Relaxed structures: BiSbTe3

Sheets with different numbers of (100) layers were taken from layered BiSbTe3, stacked as in the bulk. Indices refer to the conventional cell of the ordered crystal (C2/m). On the hexagonal axes of the simpler crystal in which Sb and Bi aren't told apart, (100) is of the type {0001}. Each sheet stands free in vacuum, and its atoms and in-plane lattice relaxed.

BiSbTe3 (C2/m), relaxed in PBE+D3(BJ) (Quantum ESPRESSO):
{"group": "C2/m", "cell": {"a": 20.114, "b": 4.327, "c": 7.503, "beta": 97.12}, "sites": [["Bi", "4i", 0.1527, 0.5, 0.0499], ["Sb", "4i", 0.1479, 0, 0.551], ["Te", "4i", 0.0631, 0, 0.8496], ["Te", "4i", 0.0645, 0.5, 0.3596], ["Te", "4i", 0.2488, 0.5, 0.7418]]}
